Relaxed structures from a DFT study of Ni on Si's site in SiC (F-43m)

They can include metastable forms, forms that only their symmetry keeps from distorting, and reference structures, such as a clean host or a free molecule. Many lattices were held, and may come from another functional.

A supercell with the defect (32 C, 1 Ni and 31 Si atoms, charge +2), relaxed in r2SCAN:
64
Lattice="0 8.7081 0 -8.7081 0 0 0 0 8.7081" pbc="T T T"
Si -4.354 0 0.001
Ni 0 -0.001 0.001
Si -2.189 2.189 0.037
Si -4.354 4.354 0.001
Si 0 4.354 0.001
Si -6.519 6.519 0.037
C -7.607 1.101 1.102
C -3.273 1.09 1.091
C -5.446 3.262 1.093
C -1.09 3.273 1.091
C -7.618 5.435 1.091
C -3.262 5.445 1.093
C -5.435 7.618 1.091
C -1.101 7.606 1.102
Si -2.189 0.037 2.189
Si -4.358 2.179 2.18
Si -0.037 2.189 2.189
Si -6.528 4.35 2.18
Si -2.18 4.358 2.18
Si -8.671 6.519 2.189
Si -4.35 6.528 2.18
Si -6.519 8.671 2.189
C -5.446 1.092 3.263
C -1.09 1.09 3.274
C -7.616 3.262 3.263
C -3.266 3.266 3.267
C -5.442 5.442 3.267
C -1.092 5.446 3.263
C -7.618 7.618 3.274
C -3.262 7.616 3.263
Si -4.354 0 4.355
Si 0 0 4.355
Si -6.528 2.179 4.351
Si -2.179 2.179 4.359
Si -4.354 4.354 4.355
Si 0 4.354 4.355
Si -6.528 6.528 4.359
Si -2.18 6.528 4.351
C -7.618 1.09 5.436
C -3.262 1.092 5.446
C -5.442 3.266 5.443
C -1.092 3.262 5.446
C -7.616 5.446 5.446
C -3.266 5.442 5.443
C -5.446 7.616 5.446
C -1.09 7.618 5.436
Si -6.519 0.037 6.52
Si -8.671 2.189 6.52
Si -4.35 2.179 6.529
Si -2.179 4.35 6.529
Si -6.528 4.358 6.529
Si -4.358 6.528 6.529
Si -0.037 6.519 6.52
Si -2.189 8.671 6.52
C -5.435 1.09 7.618
C -1.101 1.101 7.607
C -7.618 3.273 7.618
C -3.262 3.262 7.616
C -5.446 5.446 7.616
C -1.09 5.435 7.618
C -7.607 7.606 7.607
C -3.273 7.618 7.618
Si -6.519 2.189 8.672
Si -2.189 6.519 8.672

A supercell with the defect (108 C, 1 Ni and 107 Si atoms, charge +2), relaxed in r2SCAN:
216
Lattice="0 13.0622 0 -13.0622 0 0 0 0 13.0622" pbc="T T T"
Si -8.699 0 0
Si -4.364 0 0
Si -6.532 2.179 0
Si -2.191 2.19 0.035
Si -4.358 4.358 0.009
Si 0 4.363 0
Si -10.883 6.531 0
Si -6.53 6.532 0.003
Si -2.178 6.531 0
Si -8.704 8.704 0.009
Si 0 8.698 0
Si -10.872 10.871 0.035
Si -6.531 10.884 0
C -11.959 1.104 1.11
C -7.62 1.088 1.088
C -3.275 1.091 1.091
C -9.8 3.262 1.091
C -5.445 3.266 1.089
C -1.091 3.274 1.091
C -11.974 5.443 1.088
C -7.621 5.441 1.088
C -3.267 5.445 1.089
C -9.796 7.617 1.089
C -5.44 7.622 1.088
C -1.088 7.619 1.088
C -11.971 9.788 1.091
C -7.618 9.796 1.089
C -3.26 9.803 1.09
C -9.788 11.971 1.091
C -5.443 11.974 1.088
C -1.097 11.965 1.097
Si -6.531 0 2.178
Si -2.188 0.036 2.188
Si -8.705 2.176 2.175
Si -4.366 2.185 2.185
Si -0.035 2.19 2.191
Si -10.887 4.358 2.175
Si -6.533 4.356 2.179
Si -2.185 4.365 2.185
Si -8.706 6.529 2.179
Si -4.355 6.534 2.179
Si 0 6.531 2.178
Si -10.877 8.696 2.185
Si -6.528 8.707 2.179
Si -2.174 8.706 2.174
Si -13.026 10.874 2.188
Si -8.697 10.877 2.185
Si -4.356 10.888 2.174
Si -10.872 13.027 2.191
C -9.799 1.092 3.264
C -5.444 1.089 3.266
C -1.091 1.091 3.275
C -11.971 3.263 3.264
C -7.622 3.265 3.265
C -3.267 3.266 3.267
C -9.797 5.44 3.265
C -5.443 5.444 3.265
C -1.089 5.445 3.267
C -11.974 7.618 3.266
C -7.619 7.619 3.265
C -3.264 7.623 3.264
C -9.796 9.796 3.267
C -5.439 9.798 3.264
C -1.09 9.803 3.26
C -11.971 11.971 3.275
C -7.618 11.973 3.267
C -3.26 11.973 3.26
Si -4.356 0.007 4.356
Si 0 0 4.364
Si -10.887 2.175 4.359
Si -6.532 2.179 4.355
Si -2.185 2.185 4.366
Si -8.708 4.354 4.354
Si -4.357 4.358 4.357
Si -0.009 4.358 4.358
Si -10.884 6.53 4.355
Si -6.531 6.531 4.355
Si -2.179 6.534 4.355
Si -13.055 8.706 4.356
Si -8.705 8.705 4.357
Si -4.353 8.709 4.353
Si -10.877 10.877 4.366
Si -6.528 10.884 4.355
Si -2.174 10.888 4.356
Si -8.704 13.053 4.358
C -11.974 1.088 5.443
C -7.621 1.09 5.442
C -3.266 1.089 5.444
C -9.798 3.264 5.441
C -5.443 3.266 5.443
C -1.089 3.266 5.445
C -11.972 5.441 5.442
C -7.62 5.442 5.442
C -3.265 5.444 5.443
C -9.796 7.619 5.443
C -5.442 7.621 5.442
C -1.088 7.622 5.44
C -11.974 9.796 5.444
C -7.619 9.797 5.443
C -3.264 9.798 5.439
C -9.796 11.973 5.445
C -5.44 11.974 5.44
C -1.088 11.974 5.443
Si -10.883 0 6.531
Si -2.178 0 6.531
Si -8.707 2.178 6.531
Si -4.355 2.179 6.532
Si 0 2.179 6.531
Si -10.884 4.355 6.531
Si -6.531 4.355 6.531
Si -2.179 4.356 6.533
Si -8.707 6.531 6.531
Si -4.355 6.531 6.531
Si -0.003 6.532 6.53
Si -10.884 8.707 6.532
Si -6.531 8.707 6.531
Si -2.179 8.707 6.528
Si -8.706 10.884 6.533
Si -4.355 10.884 6.528
Si 0 10.884 6.531
Si -6.53 13.059 6.53
C -9.796 1.089 7.619
C -5.442 1.09 7.621
C -1.088 1.088 7.62
C -11.974 3.266 7.619
C -7.62 3.265 7.62
C -3.265 3.265 7.622
C -9.797 5.443 7.62
C -5.442 5.442 7.62
C -1.088 5.441 7.621
C -11.972 7.621 7.621
C -7.62 7.62 7.62
C -3.265 7.619 7.619
C -9.797 9.797 7.622
C -5.443 9.797 7.619
C -1.089 9.796 7.618
C -11.974 11.974 7.62
C -7.621 11.974 7.621
C -3.267 11.973 7.618
Si -8.705 0.007 8.705
Si 0 0 8.699
Si -10.878 2.184 8.698
Si -6.531 2.178 8.707
Si -2.175 2.176 8.705
Si -13.056 4.357 8.705
Si -8.706 4.356 8.706
Si -4.354 4.354 8.708
Si -10.884 6.532 8.707
Si -6.531 6.531 8.707
Si -2.179 6.529 8.706
Si -8.708 8.708 8.708
Si -4.357 8.705 8.705
Si -0.009 8.704 8.704
Si -10.887 10.887 8.705
Si -6.533 10.884 8.706
Si -2.185 10.877 8.697
Si -4.358 13.053 8.704
C -11.972 1.09 9.79
C -7.619 1.089 9.796
C -3.264 1.092 9.799
C -9.796 3.266 9.796
C -5.441 3.264 9.798
C -1.091 3.262 9.8
C -11.974 5.444 9.796
C -7.62 5.443 9.797
C -3.265 5.44 9.797
C -9.798 7.621 9.798
C -5.443 7.619 9.796
C -1.089 7.617 9.796
C -11.971 9.799 9.799
C -7.622 9.797 9.797
C -3.267 9.796 9.796
C -9.8 11.972 9.8
C -5.445 11.973 9.796
C -1.091 11.971 9.788
Si -10.873 0.032 10.873
Si -6.532 0 10.883
Si -13.03 2.189 10.873
Si -8.698 2.184 10.878
Si -4.359 2.175 10.887
Si -10.878 4.364 10.878
Si -6.531 4.355 10.884
Si -2.175 4.358 10.887
Si -8.707 6.532 10.884
Si -4.355 6.53 10.884
Si 0 6.531 10.883
Si -10.887 8.704 10.887
Si -6.532 8.707 10.884
Si -2.185 8.696 10.877
Si -8.705 10.887 10.887
Si -4.366 10.877 10.877
Si -0.035 10.871 10.872
Si -2.191 13.027 10.872
C -9.79 1.09 11.972
C -5.443 1.088 11.974
C -1.11 1.104 11.959
C -11.972 3.272 11.972
C -7.619 3.266 11.974
C -3.264 3.263 11.971
C -9.796 5.444 11.974
C -5.442 5.441 11.972
C -1.088 5.443 11.974
C -11.974 7.619 11.974
C -7.621 7.621 11.972
C -3.266 7.618 11.974
C -9.799 9.799 11.971
C -5.444 9.796 11.974
C -1.091 9.788 11.971
C -11.959 11.952 11.959
C -7.62 11.974 11.974
C -3.275 11.971 11.971
Si -10.873 2.189 13.03
Si -2.188 10.874 13.026
Ni -13.057 0.006 13.057
Si -8.705 4.357 13.056
Si -4.356 8.706 13.055

A supercell with the defect (32 C, 1 Ni and 31 Si atoms, charge +2), relaxed in HSE06 with r2SCAN's correction to the forces for the k-mesh:
64
Lattice="0 8.6873 0 -8.6873 0 0 0 0 8.6873" pbc="T T T"
Si -4.343 0.001 -0.001
Ni 0 0 0
Si -2.184 2.186 0.039
Si 0.001 4.345 -0.001
Si -6.501 6.503 0.039
C -7.592 1.095 1.096
C -3.267 1.087 1.089
C -5.435 3.253 1.09
C -1.089 3.265 1.089
C -7.601 5.421 1.089
C -3.255 5.433 1.09
C -5.423 7.598 1.089
C -1.095 7.592 1.095
Si -2.185 0.039 2.185
Si -4.347 2.176 2.174
Si -0.039 2.186 2.184
Si -6.511 4.341 2.174
Si -2.174 4.348 2.174
Si -8.648 6.503 2.185
Si -4.339 6.513 2.174
Si -6.501 8.648 2.184
C -5.435 1.088 3.254
C -1.089 1.087 3.267
C -7.599 3.252 3.254
C -3.259 3.257 3.259
C -5.431 5.428 3.259
C -1.09 5.433 3.255
C -7.601 7.598 3.267
C -3.255 7.597 3.255
Si -4.343 0.002 4.343
Si 0.001 0.001 4.343
Si -6.511 2.176 4.338
Si -2.174 2.176 4.347
Si -8.686 4.345 4.343
Si -4.343 4.345 4.343
Si -6.511 6.513 4.347
Si -2.174 6.513 4.339
C -7.6 1.087 5.422
C -3.254 1.088 5.435
C -5.43 3.257 5.43
C -1.09 3.253 5.435
C -7.599 5.434 5.435
C -3.259 5.428 5.431
C -5.435 7.597 5.435
C -1.089 7.598 5.423
Si -6.5 0.041 6.5
Si -8.646 2.187 6.5
Si -4.338 2.176 6.511
Si -6.511 4.349 6.511
Si -2.174 4.34 6.511
Si -4.347 6.513 6.511
Si -0.039 6.503 6.501
Si -2.184 8.648 6.501
C -5.422 1.087 7.6
C -1.096 1.095 7.592
C -7.6 3.265 7.6
C -3.254 3.252 7.599
C -5.435 5.434 7.599
C -1.089 5.421 7.601
C -7.592 7.591 7.592
C -3.267 7.598 7.601
Si -6.5 2.187 8.646
Si -2.185 6.503 8.648
Si -4.343 4.345 8.686

A supercell with the defect (32 C, 1 Ni and 31 Si atoms, charge +2), relaxed in PBEsol with r2SCAN's correction to the forces for the k-mesh:
64
Lattice="0 8.7165 0 -8.7165 0 0 0 0 8.7165" pbc="T T T"
Si -2.187 2.19 0.035
Si -6.527 6.529 0.035
Ni -0.001 8.715 0.001
C -7.623 1.093 1.095
C -3.277 1.09 1.092
C -5.453 3.264 1.094
C -1.092 3.276 1.092
C -7.626 5.439 1.092
C -3.266 5.451 1.094
C -5.441 7.625 1.092
C -1.097 7.62 1.097
Si -2.187 0.037 2.187
Si -4.362 2.182 2.18
Si -0.035 2.19 2.187
Si -6.535 4.355 2.18
Si -2.18 4.363 2.18
Si -8.679 6.529 2.187
Si -4.353 6.536 2.18
Si -6.527 8.682 2.187
C -5.452 1.092 3.266
C -1.092 1.09 3.277
C -7.625 3.264 3.266
C -3.27 3.268 3.27
C -5.449 5.447 3.27
C -1.094 5.451 3.266
C -7.626 7.625 3.277
C -3.266 7.622 3.266
Si -8.715 0.001 4.357
Si -4.358 0.001 4.358
Si -6.534 2.182 4.353
Si -2.18 2.182 4.362
Si -8.715 4.359 4.358
Si -4.357 4.359 4.357
Si -6.535 6.536 4.362
Si -2.18 6.536 4.353
C -7.627 1.09 5.441
C -5.448 3.268 5.448
C -3.27 5.447 5.449
C -1.092 7.625 5.441
C -3.266 1.092 5.452
C -1.094 3.264 5.453
C -7.625 5.451 5.452
C -5.453 7.622 5.453
Si -6.527 0.037 6.527
Si -8.679 2.19 6.527
Si -4.353 2.182 6.534
Si -6.534 4.364 6.534
Si -2.18 4.355 6.535
Si -4.362 6.536 6.535
Si -0.035 6.529 6.527
Si -2.187 8.682 6.527
C -5.441 1.09 7.627
C -1.095 1.093 7.623
C -7.627 3.275 7.627
C -3.266 3.264 7.625
C -1.092 5.439 7.626
C -5.452 5.451 7.625
C -7.623 7.622 7.623
C -3.277 7.625 7.626
Si -4.357 0.001 8.715
Si -6.527 2.189 8.679
Si -8.715 4.359 8.715
Si -4.358 4.359 8.715
Si -2.187 6.529 8.679
